HfZrCu2Ga2 (P-3m1)

This crystal was built from HfCuGa (P63/mmc) by making a 1 + 1 superlattice of Hf and Zr (0001) planes.

How was it computed?
Structure relaxed by r2SCAN in our DFT code. Relaxed separately: the hybrid HSE06 (our DFT code), PBEsol (our DFT code) and the machine-learned potential MACE-MPA-0.

Computing times, on virtual CPUs of a shared AMD EPYC server
Method | k-points | One run
r2SCAN (our DFT code) | 10×10×6 | 45 s on 1 CPU
r2SCAN (GPAW) | 10×10×6 | not given
PBEsol (our DFT code) | 10×10×6 | 30 s on 1 CPU
OFR2 (VASP) | 10×10×6 | not given
r2SCAN+SOC (our DFT code) | 10×10×6 | 63 s on 2 CPUs
HSE06 (our DFT code) | 10×10×6 | 44 s on 8 CPUs
MACE-MPA-0 | n/a | under 1 s on 1 CPU
One run is the wall time to compute the 6-atom cell from scratch, at fixed geometry with those k-points, plus any analysis of its bands, orbitals and charges, which differs between methods.

A machine-learned potential finds that this structure, once disturbed, distorts and gains at least 12 meV per atom. HSE06 tends to make a metal's bands too wide and its moments too large, so a GGA is often nearer to measurement. The density of states is a broadened average over interpolated bands, and can be 20% or more from the value at the Fermi level itself.

Where are the atoms?
{"space_group": "P-3m1 (No. 164)", "abc_angstrom": [4.19, 4.19, 6.41], "angles": [90, 90, 120], "sites": [["Cu", "2d", 0.3333, 0.6667, 0.2709], ["Ga", "2d", 0.6667, 0.3333, 0.2535], ["Zr", "1a", 0, 0, 0], ["Hf", "1b", 0, 0, 0.5]]}

What does the calculation predict?
Property | Method and value
Formation energy (eV/atom) | r2SCAN gives −0.462, HSE06 gives −0.447, PBEsol gives −0.449, MACE-MPA-0 gives −0.435
Volume per atom (Å³) | r2SCAN gives 16.24, HSE06 gives 16.49, PBEsol gives 15.91, MACE-MPA-0 gives 16.40
Bulk modulus (GPa) | PBEsol gives 137, MACE-MPA-0 gives 115
Density of states within 0.4 eV of E_F (states/eV per atom) | r2SCAN gives 0.60, HSE06 gives 0.49, PBEsol gives 0.66
Shear modulus (GPa) | PBEsol gives 78, MACE-MPA-0 gives 71
Debye temperature from elasticity (K) | PBEsol gives 381, MACE-MPA-0 gives 364

It has no band gap in r2SCAN. It has none in HSE06 either.

What is known of its stability?
At 0 K, PBEsol finds it unstable, with imaginary vibration at the zone centre (down to 105i cm⁻¹).